Relaxed structures: Au3AgCu2

Films of Au3AgCu2 were cut with (110) or (101) faces. Each has the bulk's composition, and bare surfaces. Indices refer to the conventional cell of the ordered crystal (P4/mmm). On the tetragonal axes of the simpler crystal in which Cu and Ag aren't told apart, (110) is of the type {110} and (101) is of the type {301}. The in-plane lattice was held at the bulk's, and all atoms relaxed.

Au3AgCu2 (P4/mmm), relaxed in PBEsol:
{"group": "P4/mmm", "cell": {"a": 2.859, "c": 11.06}, "sites": [["Ag", "1a", 0, 0, 0], ["Au", "1d", 0.5, 0.5, 0.5], ["Au", "2h", 0.5, 0.5, 0.1864], ["Cu", "2g", 0, 0, 0.3425]]}

The (110) surface of Au3AgCu2 (P4/mmm), 8.0 Å film, relaxed in r2SCAN:
24
Lattice="11.1311 0 0 0 4.0855 0 0 0 18.9726" pbc="T T F"
Au 2.14 0 6.43
Au 8.991 0 6.43
Ag 0 2.043 6.355
Au 5.566 0 6.46
Cu 3.829 2.043 6.525
Cu 7.302 2.043 6.525
Ag 0 0 8.408
Cu 3.794 0 8.48
Cu 7.337 0 8.48
Au 2.035 2.043 8.46
Au 5.566 2.043 8.492
Au 9.096 2.043 8.46
Au 2.035 0 10.513
Au 5.566 0 10.481
Au 9.096 0 10.513
Cu 3.794 2.043 10.493
Cu 7.337 2.043 10.493
Ag 0 2.043 10.564
Cu 3.829 0 12.448
Cu 7.302 0 12.448
Au 2.14 2.043 12.542
Au 5.566 2.043 12.513
Au 8.991 2.043 12.542
Ag 0 0 12.618

The (110) surface of Au3AgCu2 (P4/mmm), 8.0 Å film, relaxed in PBEsol:
24
Lattice="11.0602 0 0 0 4.0433 0 0 0 18.9726" pbc="T T F"
Ag 0 2.022 6.394
Au 2.104 0 6.463
Au 5.53 0 6.49
Au 8.956 0 6.463
Cu 3.795 2.022 6.545
Cu 7.265 2.022 6.545
Ag 0 0 8.426
Cu 3.766 0 8.487
Cu 7.294 0 8.487
Au 2.012 2.022 8.469
Au 5.53 2.022 8.497
Au 9.048 2.022 8.469
Au 2.012 0 10.504
Au 5.53 0 10.475
Au 9.048 0 10.504
Ag 0 2.022 10.546
Cu 3.766 2.022 10.486
Cu 7.294 2.022 10.486
Cu 3.795 0 12.428
Cu 7.265 0 12.428
Au 2.104 2.022 12.51
Au 5.53 2.022 12.483
Au 8.956 2.022 12.51
Ag 0 0 12.579

The (101) surface of Au3AgCu2 (P4/mmm), 10.9 Å film, relaxed in r2SCAN:
24
Lattice="11.499 0 0 0 2.8889 0 0 0 23.0707" pbc="T T F"
Au 2.004 1.444 6.602
Cu 7.061 0 6.671
Au 4.981 1.444 7.198
Ag 11.069 0 7.257
Au 8.716 1.444 8.043
Cu 3.131 0 8.461
Cu 6.537 0 9.058
Au 1.035 1.444 9.336
Ag 10.18 0 10.134
Au 4.563 1.444 10.155
Au 7.786 1.444 10.913
Cu 2.421 0 11.056
Cu 5.771 0 12.015
Au 0.406 1.444 12.158
Ag 9.511 0 12.937
Au 3.629 1.444 12.915
Au 7.158 1.444 13.735
Cu 1.656 0 14.012
Cu 5.061 0 14.61
Au 10.976 1.444 15.028
Ag 8.622 0 15.814
Au 3.211 1.444 15.873
Cu 1.131 0 16.399
Au 6.189 1.444 16.469

The (101) surface of Au3AgCu2 (P4/mmm), 10.9 Å film, relaxed in PBEsol:
24
Lattice="11.4231 0 0 0 2.8591 0 0 0 23.0707" pbc="T T F"
Cu 7.007 0 6.724
Au 1.964 1.43 6.659
Ag 10.973 0 7.31
Au 4.928 1.43 7.258
Au 8.646 1.43 8.117
Cu 3.09 0 8.505
Cu 6.486 0 9.099
Au 0.999 1.43 9.35
Ag 10.111 0 10.154
Au 4.523 1.43 10.176
Au 7.755 1.43 10.937
Cu 2.39 0 11.062
Cu 5.748 0 12.009
Au 0.383 1.43 12.134
Ag 9.45 0 12.917
Au 3.615 1.43 12.894
Au 7.139 1.43 13.721
Cu 1.652 0 13.971
Cu 5.048 0 14.566
Au 10.915 1.43 14.954
Ag 8.588 0 15.761
Au 3.211 1.43 15.812
Cu 1.131 0 16.347
Au 6.174 1.43 16.411
